Relaxed structures: Zr2MoO6

In Zr2MoO6, a fraction x of the Zr atoms was replaced by Hf. Every composition used one cell of 9 atoms with 2 of these sites, and the atoms and the lattice relaxed.

Zr2MoO6 (C2/m), spin-polarized, relaxed in PBEsol (VASP):
{"group": "C2/m", "cell": {"a": 15.429, "b": 3.308, "c": 4.064, "beta": 105.08}, "sites": [["Mo", "2a", 0, 0, 0], ["O", "4i", 0.056, 0.5, 0.2668], ["O", "4i", 0.1037, 0, 0.7945], ["O", "4i", 0.2314, 0.5, 0.2427], ["Zr", "4i", 0.1717, 0.5, 0.6688]]}

Hf2MoO6 (C2/m), spin-polarized, relaxed in PBEsol (VASP) (doubtful: two programs disagree under PBEsol):
{"group": "C2/m", "cell": {"a": 15.358, "b": 3.288, "c": 4.024, "beta": 105.05}, "sites": [["Hf", "4i", 0.1722, 0.5, 0.6707], ["Mo", "2a", 0, 0, 0], ["O", "4i", 0.0571, 0.5, 0.2689], ["O", "4i", 0.1052, 0, 0.7941], ["O", "4i", 0.2312, 0.5, 0.2429]]}
